Relaxed structures: InAlWO6

In InAlWO6, every O atom was replaced by S or Se. Each began in the structure of InAlWO6, and the atoms and the lattice relaxed within its symmetry.

InAlWO6 (P-31c), relaxed in PBEsol (GPAW):
{"group": "P-31c", "cell": {"a": 4.992, "c": 9.17}, "sites": [["Al", "2c", "1/3", "2/3", 0.25], ["In", "2b", 0, 0, 0], ["O", "12i", 0.0017, 0.359, 0.1367], ["W", "2d", "1/3", "2/3", 0.75]]}

InAlWO6 (P-31c), relaxed in mBEEF (VASP):
{"group": "P-31c", "cell": {"a": 4.98, "c": 9.25}, "sites": [["Al", "2c", "1/3", "2/3", 0.25], ["In", "2b", 0, 0, 0], ["O", "12i", 0.0026, 0.3602, 0.1384], ["W", "2d", "1/3", "2/3", 0.75]]}

InAlWS6 (P-31c), unstable to distortion according to a learned potential, relaxed in PBEsol (GPAW):
{"group": "P-31c", "cell": {"a": 6.136, "c": 10.813}, "sites": [["Al", "2c", "1/3", "2/3", 0.25], ["In", "2b", 0, 0, 0], ["S", "12i", 0.0013, 0.3685, 0.6254], ["W", "2d", "1/3", "2/3", 0.75]]}

InAlWS6 (P-31c), unstable to distortion according to a learned potential, relaxed in mBEEF (VASP):
{"group": "P-31c", "cell": {"a": 6.146, "c": 11.128}, "sites": [["Al", "2c", "1/3", "2/3", 0.25], ["In", "2b", 0, 0, 0], ["S", "12i", 0.0014, 0.3654, 0.6307], ["W", "2d", "1/3", "2/3", 0.75]]}

InAlWSe6 (P-31c), unstable to distortion according to a learned potential, relaxed in PBEsol (GPAW):
{"group": "P-31c", "cell": {"a": 6.522, "c": 11.157}, "sites": [["Al", "2c", "1/3", "2/3", 0.25], ["In", "2b", 0, 0, 0], ["Se", "12i", 0.0032, 0.3726, 0.6225], ["W", "2d", "1/3", "2/3", 0.75]]}

InAlWSe6 (P-31c), unstable to distortion according to a learned potential, relaxed in mBEEF (VASP):
{"group": "P-31c", "cell": {"a": 6.525, "c": 11.516}, "sites": [["Al", "2c", "1/3", "2/3", 0.25], ["In", "2b", 0, 0, 0], ["Se", "12i", 0.0023, 0.3702, 0.6283], ["W", "2d", "1/3", "2/3", 0.75]]}
